Relaxed structures: Ge2SSe

Sheets with different numbers of (001) layers were taken from layered Ge2SSe, stacked as in the bulk. Indices refer to the conventional cell of the ordered crystal (Pmc21). Each sheet stands free in vacuum, and its atoms and in-plane lattice relaxed.

A sheet of Ge2SSe (Pmc21), 1 layer, relaxed in rev-vdW-DF2 (Quantum ESPRESSO) (doubtful):
4
Lattice="3.8369 0 0 0 4.2725 0 0 0 15.727" pbc="T T F"
Ge 0 0.67 6.618
Se 1.918 3.163 6.602
S 0 1.043 8.99
Ge 1.918 2.674 9.102
